Crystal record: Zr2Si3C3Sn2 (P3m1)

Zr2Si3C3Sn2 was derived from Ge2Si3C3Sn2 (P3m1; itself made from SiC by substitution) by replacing Ge by Zr.

VASP relaxed the cell in rev-vdW-DF2, with PBE PAW potentials (C, Si, Zr_sv, Sn_d), a 520 eV cutoff, Gaussian smearing of 0.1 eV.

Computing times, on virtual CPUs of a shared server
Method | k-points | One run
rev-vdW-DF2 (VASP) | 11×11×2 | 3.1 min on 2 CPUs
One run is the wall time to compute the 10-atom cell from scratch, at fixed geometry with those k-points, plus any analysis of its bands, orbitals and charges, which differs between methods.

A machine-learned potential finds that this structure, once disturbed, distorts and gains at least 202 meV per atom. The density of states is a broadened average over interpolated bands, and can be 20% or more from the value at the Fermi level itself. The formation energy's elemental references include diamond-cubic C.

The crystal is trigonal (P3m1). Its primitive cell in JSON:
{"lattice_angstrom": [[3.2031, 0.0, 0.0], [-1.6016, 2.774, 0.0], [0.0, 0.0, 18.5769]], "species": ["C", "C", "C", "Si", "Si", "Si", "Zr", "Zr", "Sn", "Sn"], "fractional": [[0.3333, 0.6667, 0.9756], [0.6667, 0.3333, 0.1104], [0.3333, 0.6667, 0.5428], [0.3333, 0.6667, 0.8749], [0.6667, 0.3333, 0.0095], [0.0, 0.0, 0.1459], [0.0, 0.0, 0.2988], [0.6667, 0.3333, 0.7623], [0.3333, 0.6667, 0.4295], [0.6667, 0.3333, 0.6003]]}

Method | Formation energy (eV/atom) | Volume per atom (Å³) | Density of states at E_F (states/eV per atom)
rev-vdW-DF2 | 0.263 | 16.51 | 0.53

It has no band gap in rev-vdW-DF2, and the states at the Fermi level are mainly Zr d.

In rev-vdW-DF2 it is unstable against its elements.